Relaxed structures: NpB6

In NpB6, every B atom was replaced by C or Ga. Each began in the structure of NpB6, and the atoms and the lattice relaxed within its symmetry.

NpB6 (P4/mmm), spin-polarized, relaxed in PBEsol:
{"group": "P4/mmm", "cell": {"a": 4.054, "c": 4.056}, "sites": [["B", "2h", 0.5, 0.5, 0.198], ["B", "4o", 0.1974, 0.5, 0.5], ["Np", "1a", 0, 0, 0]]}

NpB6 (P4/mmm), spin-polarized, relaxed in LDA:
{"group": "P4/mmm", "cell": {"a": 4.018, "c": 4.018}, "sites": [["B", "2h", 0.5, 0.5, 0.198], ["B", "4o", 0.1975, 0.5, 0.5], ["Np", "1a", 0, 0, 0]]}

NpC6 (P4/mmm), spin-polarized, not the ground state, unstable to distortion according to a learned potential, relaxed in LDA:
{"group": "P4/mmm", "cell": {"a": 4.346, "c": 3.229}, "sites": [["C", "2h", 0.5, 0.5, 0.2201], ["C", "4o", 0.1581, 0.5, 0.5], ["Np", "1a", 0, 0, 0]]}

NpGa6 (started in P4/mmm), spin-polarized, unstable to distortion according to a learned potential, relaxed in LDA:
{"group": "Pm-3m", "cell": {"a": 5.769}, "sites": [["Ga", "6f", 0.1944, 0.5, 0.5], ["Np", "1a", 0, 0, 0]]}
